Relaxed structures: Cu

Hydrostatic pressure was applied to Cu. The atoms and the lattice relaxed at each pressure.

Cu (P63/mmc), at 3 GPa, relaxed in PBEsol (VASP):
{"group": "P6_3/mmc", "cell": {"a": 2.509, "c": 4.097}, "sites": [["Cu", "2c", "1/3", "2/3", 0.25]]}

Cu (P63/mmc), at 6 GPa, relaxed in PBEsol (VASP):
{"group": "P6_3/mmc", "cell": {"a": 2.495, "c": 4.075}, "sites": [["Cu", "2c", "1/3", "2/3", 0.25]]}

Cu (P63/mmc), at 9 GPa, relaxed in PBEsol (VASP):
{"group": "P6_3/mmc", "cell": {"a": 2.483, "c": 4.055}, "sites": [["Cu", "2c", "1/3", "2/3", 0.25]]}
